Relaxed structures: InGa3Al2N6

One point defect at a time was put into InGa3Al2N6: N vacancy (site 4 of 6); Ga vacancy (site 1 of 3). The perfect cell has 36 atoms. Its lattice was held, and the atoms relaxed.

A neutral N vacancy (site 4 of 6) in InGa3Al2N6 (P3m1), 36-atom cell, spin-polarized, relaxed in PBEsol (VASP):
{"group": "P31m", "cell": {"a": 5.561, "c": 15.737}, "sites": [["Al", "1a", 0, 0, 0.668], ["Al", "2b", "1/3", "2/3", 0.6674], ["Al", "3c", 0, 0.3506, 0.5099], ["Ga", "1a", 0, 0, 0.9934], ["Ga", "2b", "1/3", "2/3", 0.9954], ["Ga", "3c", 0, 0.3284, 0.1597], ["Ga", "3c", 0, 0.3338, 0.8298], ["In", "1a", 0, 0, 0.3565], ["In", "2b", "1/3", "2/3", 0.3338], ["N", "1a", 0, 0, 0.1162], ["N", "1a", 0, 0, 0.788], ["N", "2b", "1/3", "2/3", 0.1196], ["N", "2b", "1/3", "2/3", 0.475], ["N", "2b", "1/3", "2/3", 0.7873], ["N", "3c", 0, 0.3179, 0.282], ["N", "3c", 0, 0.3311, 0.63], ["N", "3c", 0, 0.3345, 0.9533]]}

A neutral Ga vacancy (site 1 of 3) in InGa3Al2N6 (P3m1), 36-atom cell, spin-polarized, relaxed in PBEsol (VASP):
{"group": "P31m", "cell": {"a": 5.561, "c": 15.737}, "sites": [["Al", "1a", 0, 0, 0.5128], ["Al", "2b", "1/3", "2/3", 0.5132], ["Al", "3c", 0, 0.6673, 0.6687], ["Ga", "1a", 0, 0, 0.8302], ["Ga", "2b", "1/3", "2/3", 0.1626], ["Ga", "2b", "1/3", "2/3", 0.8282], ["Ga", "3c", 0, 0.6645, 0.9927], ["In", "3c", 0, 0.677, 0.3393], ["N", "1a", 0, 0, 0.2749], ["N", "1a", 0, 0, 0.6327], ["N", "1a", 0, 0, 0.9554], ["N", "2b", "1/3", "2/3", 0.2838], ["N", "2b", "1/3", "2/3", 0.6333], ["N", "2b", "1/3", "2/3", 0.9512], ["N", "3c", 0, 0.6155, 0.1129], ["N", "3c", 0, 0.6656, 0.4783], ["N", "3c", 0, 0.668, 0.7888]]}
